Relaxed structures: PbHfS3

Biaxial strain was applied to PbHfS3 in the (0001) plane. Positive strain is tensile. The atoms and the rest of the lattice relaxed, so that the only stress is the imposed one.

PbHfS3 (R3c), -0.8% biaxial strain in the (0001) plane, relaxed in HSE06 (VASP):
{"group": "R3c", "cell": {"a": 6.863, "c": 17.36}, "sites": [["Hf", "6a", 0, 0, 0.2754], ["Pb", "6a", 0, 0, 0.4905], ["S", "18b", 0.008, 0.4191, 0.0336]]}

PbHfS3 (R3c), -0.8% biaxial strain in the (0001) plane, relaxed in PBEsol (GPAW):
{"group": "R3c", "cell": {"a": 6.832, "c": 17.197}, "sites": [["Hf", "6a", 0, 0, 0.2239], ["Pb", "6a", 0, 0, 0.009], ["S", "18b", 0.0807, 0.3409, 0.3001]]}

PbHfS3 (R3c), -0.8% biaxial strain in the (0001) plane, relaxed in r2SCAN (VASP):
{"group": "R3c", "cell": {"a": 6.877, "c": 17.332}, "sites": [["Hf", "6a", 0, 0, 0.2752], ["Pb", "6a", 0, 0, 0.492], ["S", "18b", 0.0074, 0.4181, 0.0331]]}

PbHfS3 (R3c), -1.6% biaxial strain in the (0001) plane, relaxed in HSE06 (VASP):
{"group": "R3c", "cell": {"a": 6.808, "c": 17.524}, "sites": [["Hf", "6a", 0, 0, 0.2243], ["Pb", "6a", 0, 0, 0.0102], ["S", "18b", 0.0854, 0.341, 0.2996]]}

PbHfS3 (R3c), -1.6% biaxial strain in the (0001) plane, relaxed in PBEsol (GPAW):
{"group": "R3c", "cell": {"a": 6.777, "c": 17.384}, "sites": [["Hf", "6a", 0, 0, 0.2235], ["Pb", "6a", 0, 0, 0.01], ["S", "18b", 0.0805, 0.3405, 0.3]]}

PbHfS3 (R3c), -1.6% biaxial strain in the (0001) plane, relaxed in r2SCAN (VASP):
{"group": "R3c", "cell": {"a": 6.821, "c": 17.498}, "sites": [["Hf", "6a", 0, 0, 0.2245], ["Pb", "6a", 0, 0, 0.0087], ["S", "18b", 0.0845, 0.3404, 0.3001]]}

PbHfS3 (R3c), -2.4% biaxial strain in the (0001) plane, relaxed in HSE06 (VASP):
{"group": "R3c", "cell": {"a": 6.753, "c": 17.691}, "sites": [["Hf", "6a", 0, 0, 0.2761], ["Pb", "6a", 0, 0, 0.4891], ["S", "18b", 0.0072, 0.4184, 0.0338]]}

PbHfS3 (R3c), -2.4% biaxial strain in the (0001) plane, relaxed in PBEsol (GPAW):
{"group": "R3c", "cell": {"a": 6.722, "c": 17.574}, "sites": [["Hf", "6a", 0, 0, 0.2769], ["Pb", "6a", 0, 0, 0.4891], ["S", "18b", 0.0067, 0.4136, 0.0335]]}

PbHfS3 (R3c), -2.4% biaxial strain in the (0001) plane, relaxed in r2SCAN (VASP):
{"group": "R3c", "cell": {"a": 6.766, "c": 17.669}, "sites": [["Hf", "6a", 0, 0, 0.2241], ["Pb", "6a", 0, 0, 0.0095], ["S", "18b", 0.0842, 0.34, 0.3]]}

PbHfS3 (R3c), -2.4% biaxial strain in the (0001) plane, other dimensions held, relaxed in HSE06 (VASP):
{"group": "R3c", "cell": {"a": 6.753, "c": 17.201}, "sites": [["Hf", "6a", 0, 0, 0.2754], ["Pb", "6a", 0, 0, 0.4927], ["S", "18b", 0.0076, 0.4167, 0.0328]]}

PbHfS3 (R3c), -2.4% biaxial strain in the (0001) plane, other dimensions held, relaxed in PBEsol (GPAW):
{"group": "R3c", "cell": {"a": 6.722, "c": 17.015}, "sites": [["Hf", "6a", 0, 0, 0.2759], ["Pb", "6a", 0, 0, 0.493], ["S", "18b", 0.0073, 0.4118, 0.0326]]}

PbHfS3 (R3c), -2.4% biaxial strain in the (0001) plane, other dimensions held, relaxed in r2SCAN (VASP):
{"group": "R3c", "cell": {"a": 6.766, "c": 17.172}, "sites": [["Hf", "6a", 0, 0, 0.2247], ["Pb", "6a", 0, 0, 0.0059], ["S", "18b", 0.0826, 0.3404, 0.3009]]}
